Relaxed structures: In3Al4P6As

In In3Al4P6As, one Al atom in 12 (site 3 of 4) was replaced by B, Ge or Pb. All runs used one cell of 42 atoms, in which the atoms and the lattice relaxed.

In3Al4P6As (Cm), relaxed in r2SCAN:
{"group": "Cm", "cell": {"a": 13.315, "b": 4.018, "c": 12.078, "beta": 95.79}, "sites": [["Al", "2a", 0.0029, 0, 0.9959], ["Al", "2a", 0.1401, 0, 0.5809], ["Al", "2a", 0.2211, 0.5, 0.8485], ["Al", "2a", 0.4293, 0, 0.7166], ["As", "2a", 0.0429, 0.5, 0.8911], ["In", "2a", 0.0695, 0.5, 0.2886], ["In", "2a", 0.2852, 0, 0.1314], ["In", "2a", 0.3529, 0.5, 0.4388], ["P", "2a", 0.1015, 0, 0.1696], ["P", "2a", 0.1692, 0.5, 0.481], ["P", "2a", 0.2538, 0, 0.7477], ["P", "2a", 0.3282, 0.5, 0.0173], ["P", "2a", 0.3853, 0, 0.3214], ["P", "2a", 0.4682, 0.5, 0.6212]]}

In3Al4P6As (Cm), relaxed in PBEsol:
{"group": "Cm", "cell": {"a": 13.281, "b": 4.01, "c": 12.027, "beta": 95.75}, "sites": [["Al", "2a", 0.0029, 0, 0.9963], ["Al", "2a", 0.1401, 0, 0.5806], ["Al", "2a", 0.2212, 0.5, 0.8483], ["Al", "2a", 0.4292, 0, 0.7163], ["As", "2a", 0.0429, 0.5, 0.8912], ["In", "2a", 0.0694, 0.5, 0.2889], ["In", "2a", 0.285, 0, 0.1315], ["In", "2a", 0.3529, 0.5, 0.4385], ["P", "2a", 0.1018, 0, 0.1704], ["P", "2a", 0.1694, 0.5, 0.4807], ["P", "2a", 0.2539, 0, 0.7475], ["P", "2a", 0.328, 0.5, 0.0178], ["P", "2a", 0.3853, 0, 0.3213], ["P", "2a", 0.468, 0.5, 0.6207]]}

In3Al4P6As (Cm), relaxed in r2SCAN+rVV10:
{"group": "Cm", "cell": {"a": 13.28, "b": 4.008, "c": 12.047, "beta": 95.79}, "sites": [["Al", "2a", 0.003, 0, 0.996], ["Al", "2a", 0.1401, 0, 0.5808], ["Al", "2a", 0.2211, 0.5, 0.8484], ["Al", "2a", 0.4293, 0, 0.7166], ["As", "2a", 0.0429, 0.5, 0.8911], ["In", "2a", 0.0695, 0.5, 0.2887], ["In", "2a", 0.2851, 0, 0.1314], ["In", "2a", 0.3529, 0.5, 0.4387], ["P", "2a", 0.1016, 0, 0.1697], ["P", "2a", 0.1692, 0.5, 0.4809], ["P", "2a", 0.2538, 0, 0.7476], ["P", "2a", 0.3282, 0.5, 0.0173], ["P", "2a", 0.3852, 0, 0.3214], ["P", "2a", 0.4682, 0.5, 0.6212]]}

In3Al4P6As (Cm), relaxed in HSE06:
{"group": "Cm", "cell": {"a": 13.312, "b": 4.016, "c": 12.073, "beta": 95.81}, "sites": [["Al", "2a", 0.0028, 0, 0.9962], ["Al", "2a", 0.1401, 0, 0.5809], ["Al", "2a", 0.2213, 0.5, 0.8485], ["Al", "2a", 0.4293, 0, 0.7164], ["As", "2a", 0.0429, 0.5, 0.8911], ["In", "2a", 0.0693, 0.5, 0.2886], ["In", "2a", 0.285, 0, 0.1315], ["In", "2a", 0.3529, 0.5, 0.4386], ["P", "2a", 0.1017, 0, 0.1699], ["P", "2a", 0.1694, 0.5, 0.4807], ["P", "2a", 0.2539, 0, 0.7476], ["P", "2a", 0.328, 0.5, 0.0176], ["P", "2a", 0.3853, 0, 0.3214], ["P", "2a", 0.4682, 0.5, 0.6208]]}

In3Al4P6As (Cm), relaxed in LC-ωPBE+SOC:
{"group": "Cm", "cell": {"a": 13.155, "b": 3.968, "c": 11.922, "beta": 95.81}, "sites": [["Al", "2a", 0.0025, 0, 0.9967], ["Al", "2a", 0.1404, 0, 0.5799], ["Al", "2a", 0.2207, 0.5, 0.8492], ["Al", "2a", 0.4293, 0, 0.7162], ["As", "2a", 0.0423, 0.5, 0.8914], ["In", "2a", 0.0694, 0.5, 0.2884], ["In", "2a", 0.285, 0, 0.1325], ["In", "2a", 0.3532, 0.5, 0.4376], ["P", "2a", 0.1022, 0, 0.171], ["P", "2a", 0.1703, 0.5, 0.479], ["P", "2a", 0.2536, 0, 0.7478], ["P", "2a", 0.3274, 0.5, 0.0194], ["P", "2a", 0.3859, 0, 0.3214], ["P", "2a", 0.4677, 0.5, 0.6194]]}

B substituting for Al (site 3 of 4) in In3Al4P6As (Cm), 1 in 12, relaxed in r2SCAN:
42
Lattice="-6.596 -5.9752 0.0006 -6.596 5.9752 0.0006 1.2004 0 -11.9546" pbc="T T T"
Al 1.18 0 -11.879
Al -5.45 -1.974 -11.827
Al -5.45 1.974 -11.827
As -6.149 -4.002 -10.627
As -6.149 4.002 -10.627
As -5.947 0 -10.411
Al -1.981 -1.962 -10.105
Al -8.436 0 -10.112
Al -1.981 1.962 -10.105
P -9.057 -1.987 -8.929
P -2.743 0 -8.883
P -9.057 1.987 -8.929
Al -4.817 -3.918 -8.576
Al -4.817 3.918 -8.576
B -4.798 0 -8.55
P -5.358 -1.746 -7.564
P -5.358 1.746 -7.564
P -12.078 0 -7.468
Al -7.69 -1.934 -6.978
Al -1.222 0 -6.968
Al -7.69 1.934 -6.978
P -8.189 -3.945 -5.769
P -8.189 3.945 -5.769
P -8.271 0 -5.735
In -4.103 -1.966 -5.336
In -10.772 0 -5.274
In -4.103 1.966 -5.336
P -4.69 -3.949 -3.888
P -4.648 0 -3.861
P -4.69 3.949 -3.888
In -7.136 0 -3.455
In -7.159 -3.963 -3.431
In -7.159 3.963 -3.431
P -7.715 -1.964 -1.98
P -1.114 0 -2.012
P -7.715 1.964 -1.98
In -10.202 -1.994 -1.599
In -3.603 0 -1.56
In -10.202 1.994 -1.599
P -4.324 -2.005 -0.205
P -10.862 0 -0.192
P -4.324 2.005 -0.205

B substituting for Al (site 3 of 4) in In3Al4P6As (Cm), 1 in 12, relaxed in PBEsol:
42
Lattice="-6.5774 -5.962 -0.003 -6.5774 5.962 -0.003 1.1904 0 -11.8967" pbc="T T T"
Al -5.444 -1.967 -11.772
Al 1.176 0 -11.823
Al -5.444 1.967 -11.772
As -6.145 -3.995 -10.579
As -6.145 3.995 -10.579
As -5.925 0 -10.346
Al -1.989 -1.953 -10.051
Al -8.412 0 -10.065
Al -1.989 1.953 -10.051
P -9.038 -1.982 -8.889
P -9.038 1.982 -8.889
P -2.758 0 -8.834
Al -4.811 -3.902 -8.532
B -4.787 0 -8.503
Al -4.811 3.902 -8.532
P -5.341 -1.728 -7.533
P -5.341 1.728 -7.533
P -12.051 0 -7.441
Al -7.667 -1.927 -6.948
Al -1.228 0 -6.936
Al -7.667 1.927 -6.948
P -8.166 -3.934 -5.743
P -8.26 0 -5.708
P -8.166 3.934 -5.743
In -4.09 -1.962 -5.316
In -10.753 0 -5.257
In -4.09 1.962 -5.316
P -4.68 -3.938 -3.876
P -4.68 3.938 -3.876
P -4.631 0 -3.847
In -7.141 -3.953 -3.417
In -7.112 0 -3.45
In -7.141 3.953 -3.417
P -7.694 -1.956 -1.981
P -1.113 0 -2.008
P -7.694 1.956 -1.981
In -10.172 -1.989 -1.603
In -3.593 0 -1.552
In -10.172 1.989 -1.603
P -4.311 -2.004 -0.212
P -10.822 0 -0.204
P -4.311 2.004 -0.212

B substituting for Al (site 3 of 4) in In3Al4P6As (Cm), 1 in 12, relaxed in r2SCAN+rVV10:
42
Lattice="-6.5784 -5.9598 0.0002 -6.5784 5.9598 0.0002 1.1964 0 -11.924" pbc="T T T"
Al -5.438 -1.968 -11.797
Al 1.177 0 -11.848
Al -5.438 1.968 -11.797
As -6.135 -3.992 -10.601
As -6.135 3.992 -10.601
As -5.931 0 -10.384
Al -1.976 -1.956 -10.078
Al -8.412 0 -10.086
Al -1.976 1.956 -10.078
P -9.033 -1.981 -8.906
P -2.737 0 -8.859
P -9.033 1.981 -8.906
Al -4.806 -3.907 -8.553
Al -4.806 3.907 -8.553
B -4.786 0 -8.528
P -5.344 -1.74 -7.545
P -12.047 0 -7.45
P -5.344 1.74 -7.545
Al -7.669 -1.928 -6.96
Al -7.669 1.928 -6.96
Al -1.221 0 -6.95
P -8.166 -3.934 -5.754
P -8.166 3.934 -5.754
P -8.252 0 -5.72
In -4.092 -1.961 -5.324
In -10.747 0 -5.262
In -4.092 1.961 -5.324
P -4.678 -3.938 -3.879
P -4.633 0 -3.851
P -4.678 3.938 -3.879
In -7.142 -3.952 -3.422
In -7.115 0 -3.45
In -7.142 3.952 -3.422
P -7.694 -1.958 -1.976
P -1.11 0 -2.007
P -7.694 1.958 -1.976
In -10.175 -1.989 -1.598
In -3.594 0 -1.556
In -10.175 1.989 -1.598
P -4.313 -2.001 -0.205
P -10.831 0 -0.193
P -4.313 2.001 -0.205

B substituting for Al (site 3 of 4) in In3Al4P6As (Cm), 1 in 12, relaxed in HSE06:
42
Lattice="-6.5934 -5.9695 0.0021 -6.5934 5.9695 0.0021 1.2026 0 -11.9452" pbc="T T T"
Al 1.185 0 -11.872
Al -5.444 -1.971 -11.817
Al -5.444 1.971 -11.817
As -6.146 -3.999 -10.617
As -6.146 3.999 -10.617
As -5.936 0 -10.392
Al -1.983 -1.958 -10.095
Al -8.429 0 -10.101
Al -1.983 1.958 -10.095
P -9.052 -1.985 -8.919
P -2.748 0 -8.872
P -9.052 1.985 -8.919
Al -4.814 -3.912 -8.566
Al -4.814 3.912 -8.566
B -4.795 0 -8.539
P -5.351 -1.739 -7.555
P -5.351 1.739 -7.555
P -12.072 0 -7.457
Al -7.684 -1.931 -6.972
Al -1.222 0 -6.963
Al -7.684 1.931 -6.972
P -8.187 -3.941 -5.76
P -8.187 3.941 -5.76
P -8.27 0 -5.726
In -4.1 -1.963 -5.329
In -10.768 0 -5.268
In -4.1 1.963 -5.329
P -4.687 -3.945 -3.885
P -4.647 0 -3.856
P -4.687 3.945 -3.885
In -7.13 0 -3.451
In -7.153 -3.959 -3.426
In -7.153 3.959 -3.426
P -7.712 -1.962 -1.979
P -1.114 0 -2.014
P -7.712 1.962 -1.979
In -10.196 -1.992 -1.597
In -3.599 0 -1.559
In -10.196 1.992 -1.597
P -4.32 -2.003 -0.208
P -10.854 0 -0.194
P -4.32 2.003 -0.208

B substituting for Al (site 3 of 4) in In3Al4P6As (Cm), 1 in 12, relaxed in LC-ωPBE+SOC:
42
Lattice="-6.5174 -5.8989 0.0021 -6.5174 5.8989 0.0021 1.1887 0 -11.7937" pbc="T T T"
Al -5.377 -1.947 -11.672
Al 1.177 0 -11.729
Al -5.377 1.947 -11.672
As -6.067 -3.952 -10.486
As -6.067 3.952 -10.486
As -5.861 0 -10.262
Al -1.95 -1.934 -9.976
Al -8.323 0 -9.982
Al -1.95 1.934 -9.976
P -8.945 -1.961 -8.809
P -2.71 0 -8.762
P -8.945 1.961 -8.809
Al -4.761 -3.868 -8.453
Al -4.761 3.868 -8.453
B -4.743 0 -8.432
P -5.287 -1.723 -7.441
P -5.287 1.723 -7.441
P -11.929 0 -7.343
Al -7.6 -1.911 -6.873
Al -1.212 0 -6.863
Al -7.6 1.911 -6.873
P -8.108 -3.895 -5.665
P -8.108 3.895 -5.665
P -8.185 0 -5.635
In -4.059 -1.94 -5.251
In -4.059 1.94 -5.251
In -10.645 0 -5.19
P -4.642 -3.899 -3.837
P -4.603 0 -3.807
P -4.642 3.899 -3.837
In -7.073 -3.912 -3.38
In -7.051 0 -3.405
In -7.073 3.912 -3.38
P -7.63 -1.939 -1.966
P -1.106 0 -2.001
P -7.63 1.939 -1.966
In -10.079 -1.969 -1.59
In -3.555 0 -1.552
In -10.079 1.969 -1.59
P -4.26 -1.979 -0.227
P -10.717 0 -0.214
P -4.26 1.979 -0.227

Ge substituting for Al (site 3 of 4) in In3Al4P6As (Cm), 1 in 12, relaxed in r2SCAN:
42
Lattice="-6.6506 -6.0703 0.0007 -6.6506 6.0703 0.0007 1.2104 0 -11.9945" pbc="T T T"
Al -5.472 -2.04 -11.94
Al 1.166 0 -11.947
Al -5.472 2.04 -11.94
As -6.145 -4.054 -10.694
As -6.138 0 -10.711
As -6.145 4.054 -10.694
Al -1.922 -2.032 -10.181
Al -8.569 0 -10.16
Al -1.922 2.032 -10.181
P -9.124 -2.023 -8.972
P -2.451 0 -8.985
P -9.124 2.023 -8.972
Al -4.849 -4.08 -8.596
Al -4.849 4.08 -8.596
Ge -4.866 0 -8.543
P -5.482 -2.112 -7.444
P -12.13 0 -7.445
P -5.482 2.112 -7.444
Al -7.819 -2.037 -6.969
Al -1.161 0 -6.959
Al -7.819 2.037 -6.969
P -1.673 -2.021 -5.769
P -8.305 0 -5.783
P -1.673 2.021 -5.769
In -4.164 -2.035 -5.254
In -10.805 0 -5.264
In -4.164 2.035 -5.254
P -4.731 -4.056 -3.854
P -4.739 0 -3.871
P -4.731 4.056 -3.854
In -7.224 -4.046 -3.457
In -7.228 0 -3.458
In -7.224 4.046 -3.457
P -7.79 -2.02 -2.032
P -1.143 0 -2.042
P -7.79 2.02 -2.032
In -10.282 -2.019 -1.571
In -3.636 0 -1.585
In -10.282 2.019 -1.571
P -4.338 -2.023 -0.218
P -10.986 0 -0.2
P -4.338 2.023 -0.218

Ge substituting for Al (site 3 of 4) in In3Al4P6As (Cm), 1 in 12, relaxed in PBEsol:
42
Lattice="-6.6286 -6.0613 -0.0034 -6.6286 6.0613 -0.0034 1.1991 0 -11.9417" pbc="T T T"
Al -5.462 -2.039 -11.895
Al 1.157 0 -11.897
Al -5.462 2.039 -11.895
As -6.119 0 -10.666
As -6.136 -4.05 -10.65
As -6.136 4.05 -10.65
Al -1.93 -2.029 -10.134
Al -8.547 0 -10.116
Al -1.93 2.029 -10.134
P -9.1 -2.019 -8.937
P -2.463 0 -8.945
P -9.1 2.019 -8.937
Al -4.838 -4.074 -8.559
Al -4.838 4.074 -8.559
Ge -4.858 0 -8.505
P -5.46 -2.096 -7.416
P -12.095 0 -7.416
P -5.46 2.096 -7.416
Al -7.797 -2.03 -6.94
Al -1.165 0 -6.925
Al -7.797 2.03 -6.94
P -8.284 0 -5.759
P -1.668 -2.02 -5.742
P -1.668 2.02 -5.742
In -4.15 -2.033 -5.23
In -10.775 0 -5.246
In -4.15 2.033 -5.23
P -4.724 0 -3.859
P -4.718 -4.05 -3.842
P -4.718 4.05 -3.842
In -7.202 -4.039 -3.445
In -7.205 0 -3.449
In -7.202 4.039 -3.445
P -7.767 -2.015 -2.036
P -1.141 0 -2.041
P -7.767 2.015 -2.036
In -10.248 -2.015 -1.573
In -3.623 0 -1.582
In -10.248 2.015 -1.573
P -4.321 -2.021 -0.228
P -10.943 0 -0.212
P -4.321 2.021 -0.228

Ge substituting for Al (site 3 of 4) in In3Al4P6As (Cm), 1 in 12, relaxed in r2SCAN+rVV10:
42
Lattice="-6.6295 -6.0573 -0.0005 -6.6295 6.0573 -0.0005 1.2045 0 -11.9562" pbc="T T T"
Al -5.457 -2.036 -11.901
Al 1.16 0 -11.91
Al -5.457 2.036 -11.901
As -6.129 -4.047 -10.662
As -6.115 0 -10.673
As -6.129 4.047 -10.662
Al -1.92 -2.027 -10.147
Al -8.54 0 -10.126
Al -1.92 2.027 -10.147
P -2.452 0 -8.955
P -9.096 -2.018 -8.945
P -9.096 2.018 -8.945
Al -4.834 -4.073 -8.571
Al -4.834 4.073 -8.571
Ge -4.853 0 -8.51
P -5.463 -2.108 -7.424
P -12.094 0 -7.425
P -5.463 2.108 -7.424
Al -7.795 -2.032 -6.947
Al -1.16 0 -6.934
Al -7.795 2.032 -6.947
P -1.667 -2.018 -5.751
P -8.278 0 -5.767
P -1.667 2.018 -5.751
In -10.773 0 -5.251
In -4.152 -2.031 -5.238
In -4.152 2.031 -5.238
P -4.724 0 -3.862
P -4.716 -4.048 -3.843
P -4.716 4.048 -3.843
In -7.203 -4.036 -3.447
In -7.208 0 -3.45
In -7.203 4.036 -3.447
P -7.765 -2.015 -2.027
P -1.139 0 -2.037
P -7.765 2.015 -2.027
In -10.25 -2.014 -1.568
In -3.625 0 -1.582
In -10.25 2.014 -1.568
P -4.324 -2.019 -0.22
P -10.949 0 -0.201
P -4.324 2.019 -0.22

Ge substituting for Al (site 3 of 4) in In3Al4P6As (Cm), 1 in 12, relaxed in HSE06:
42
Lattice="-6.6565 -6.0576 0.0011 -6.6565 6.0576 0.0011 1.2122 0 -11.9918" pbc="T T T"
Al -5.474 -2.034 -11.944
Al 1.166 0 -11.946
Al -5.474 2.034 -11.944
As -6.147 -4.041 -10.686
As -6.155 0 -10.718
As -6.147 4.041 -10.686
Al -1.92 -2.028 -10.18
Al -8.585 0 -10.161
Al -1.92 2.028 -10.18
P -9.133 -2.019 -8.967
P -2.441 0 -8.986
P -9.133 2.019 -8.967
Al -4.851 -4.063 -8.589
Ge -4.863 0 -8.559
Al -4.851 4.063 -8.589
P -5.491 -2.094 -7.429
P -12.134 0 -7.44
P -5.491 2.094 -7.429
Al -7.828 -2.03 -6.963
Al -1.156 0 -6.961
Al -7.828 2.03 -6.963
P -1.676 -2.015 -5.767
P -8.318 0 -5.772
P -1.676 2.015 -5.767
In -10.816 0 -5.259
In -4.167 -2.026 -5.249
In -4.167 2.026 -5.249
P -4.736 -4.045 -3.852
P -4.746 0 -3.863
P -4.736 4.045 -3.852
In -7.228 -4.039 -3.46
In -7.233 0 -3.455
In -7.228 4.039 -3.46
P -7.8 -2.02 -2.035
P -1.145 0 -2.044
P -7.8 2.02 -2.035
In -10.289 -2.015 -1.571
In -3.634 0 -1.585
In -10.289 2.015 -1.571
P -4.34 -2.018 -0.22
P -11.001 0 -0.206
P -4.34 2.018 -0.22

Pb substituting for Al (site 3 of 4) in In3Al4P6As (Cm), 1 in 12, relaxed in r2SCAN:
42
Lattice="-6.7018 -6.0861 0.007 -6.7018 6.0861 0.007 1.2311 0 -12.059" pbc="T T T"
Al 1.174 0 -12.032
As -6.296 0 -10.961
As -6.136 -4.043 -10.767
As -6.136 4.043 -10.767
Al -1.859 -2.054 -10.262
Al -1.859 2.054 -10.262
Al -8.659 0 -10.231
P -2.212 0 -9.085
P -9.178 -2.034 -9.014
P -9.178 2.034 -9.014
Al -4.864 -4.118 -8.639
Pb -4.884 0 -8.589
Al -4.864 4.118 -8.639
P -12.176 0 -7.443
P -5.591 -2.297 -7.344
P -5.591 2.297 -7.344
Al -7.919 -2.077 -6.97
Al -1.114 0 -6.989
Al -7.919 2.077 -6.97
P -1.733 -1.995 -5.788
P -8.356 0 -5.805
P -1.733 1.995 -5.788
In -10.854 0 -5.258
In -4.215 -2.052 -5.213
In -4.215 2.052 -5.213
P -4.808 0 -3.861
P -4.77 -4.089 -3.833
P -4.77 4.089 -3.833
In -7.282 -4.073 -3.491
In -7.302 0 -3.465
In -7.282 4.073 -3.491
P -7.862 -2.049 -2.071
P -1.164 0 -2.062
P -7.862 2.049 -2.071
In -3.656 0 -1.593
In -10.356 -2.022 -1.55
In -10.356 2.022 -1.55
P -4.36 -2.019 -0.211
P -11.103 0 -0.198
P -4.36 2.019 -0.211
Al -6.724 -2.047 -0.001
Al -6.724 2.047 -0.001

Pb substituting for Al (site 3 of 4) in In3Al4P6As (Cm), 1 in 12, relaxed in PBEsol:
42
Lattice="-6.6802 -6.0737 0.0038 -6.6802 6.0737 0.0038 1.2214 0 -12.009" pbc="T T T"
Al 1.163 0 -11.988
As -6.282 0 -10.925
As -6.124 -4.036 -10.725
As -6.124 4.036 -10.725
Al -1.864 -2.052 -10.217
Al -8.64 0 -10.188
Al -1.864 2.052 -10.217
P -9.154 -2.029 -8.979
P -2.224 0 -9.047
P -9.154 2.029 -8.979
Al -4.852 -4.111 -8.604
Pb -4.879 0 -8.559
Al -4.852 4.111 -8.604
P -12.141 0 -7.41
P -5.57 -2.283 -7.316
P -5.57 2.283 -7.316
Al -1.118 0 -6.957
Al -7.897 -2.069 -6.94
Al -7.897 2.069 -6.94
P -1.73 -1.992 -5.762
P -8.332 0 -5.78
P -1.73 1.992 -5.762
In -4.202 -2.046 -5.19
In -10.82 0 -5.238
In -4.202 2.046 -5.19
P -4.754 -4.08 -3.82
P -4.794 0 -3.846
P -4.754 4.08 -3.82
In -7.258 -4.063 -3.483
In -7.279 0 -3.452
In -7.258 4.063 -3.483
P -7.84 -2.045 -2.074
P -1.161 0 -2.066
P -7.84 2.045 -2.074
In -3.642 0 -1.591
In -10.321 -2.016 -1.548
In -10.321 2.016 -1.548
P -4.341 -2.014 -0.22
P -11.064 0 -0.206
P -4.341 2.014 -0.22
Al -6.7 -2.046 -0.009
Al -6.7 2.046 -0.009

Pb substituting for Al (site 3 of 4) in In3Al4P6As (Cm), 1 in 12, relaxed in r2SCAN+rVV10:
42
Lattice="-6.6824 -6.0711 0.0066 -6.6824 6.0711 0.0066 1.2269 0 -12.023" pbc="T T T"
Al 1.169 0 -11.998
As -6.276 0 -10.926
As -6.12 -4.033 -10.737
As -6.12 4.033 -10.737
Al -1.856 -2.05 -10.23
Al -8.632 0 -10.199
Al -1.856 2.05 -10.23
P -2.21 0 -9.058
P -9.151 -2.029 -8.988
P -9.151 2.029 -8.988
Al -4.849 -4.109 -8.616
Pb -4.872 0 -8.557
Al -4.849 4.109 -8.616
P -12.141 0 -7.421
P -5.574 -2.294 -7.323
P -5.574 2.294 -7.323
Al -1.112 0 -6.967
Al -7.897 -2.071 -6.949
Al -7.897 2.071 -6.949
P -1.73 -1.989 -5.771
P -8.33 0 -5.789
P -1.73 1.989 -5.771
In -4.204 -2.046 -5.196
In -10.821 0 -5.244
In -4.204 2.046 -5.196
P -4.754 -4.079 -3.821
P -4.796 0 -3.85
P -4.754 4.079 -3.821
In -7.261 -4.063 -3.483
In -7.284 0 -3.454
In -7.261 4.063 -3.483
P -7.839 -2.045 -2.067
P -1.16 0 -2.059
P -7.839 2.045 -2.067
In -3.645 0 -1.59
In -10.325 -2.016 -1.544
In -10.325 2.016 -1.544
P -4.346 -2.013 -0.212
P -11.07 0 -0.197
P -4.346 2.013 -0.212
Al -6.704 -2.042 -0.001
Al -6.704 2.042 -0.001

Pb substituting for Al (site 3 of 4) in In3Al4P6As (Cm), 1 in 12, relaxed in HSE06:
42
Lattice="-6.7035 -6.0751 0.007 -6.7035 6.0751 0.007 1.2315 0 -12.0564" pbc="T T T"
Al 1.172 0 -12.029
As -6.311 0 -10.971
As -6.136 -4.032 -10.758
As -6.136 4.032 -10.758
Al -1.86 -2.053 -10.26
Al -1.86 2.053 -10.26
Al -8.672 0 -10.23
P -2.206 0 -9.084
P -9.182 -2.03 -9.009
P -9.182 2.03 -9.009
Al -4.866 -4.101 -8.629
Pb -4.878 0 -8.618
Al -4.866 4.101 -8.629
P -12.175 0 -7.439
P -5.591 -2.267 -7.337
P -5.591 2.267 -7.337
Al -7.92 -2.068 -6.966
Al -1.111 0 -6.988
Al -7.92 2.068 -6.966
P -1.733 -1.992 -5.784
P -8.366 0 -5.795
P -1.733 1.992 -5.784
In -10.861 0 -5.254
In -4.214 -2.044 -5.209
In -4.214 2.044 -5.209
P -4.808 0 -3.855
P -4.773 -4.078 -3.832
P -4.773 4.078 -3.832
In -7.282 -4.066 -3.492
In -7.301 0 -3.463
In -7.282 4.066 -3.492
P -7.867 -2.047 -2.075
P -1.165 0 -2.062
P -7.867 2.047 -2.075
In -10.358 -2.018 -1.551
In -3.654 0 -1.592
In -10.358 2.018 -1.551
P -4.358 -2.015 -0.214
P -11.11 0 -0.203
P -4.358 2.015 -0.214
Al -6.725 -2.045 -0.007
Al -6.725 2.045 -0.007
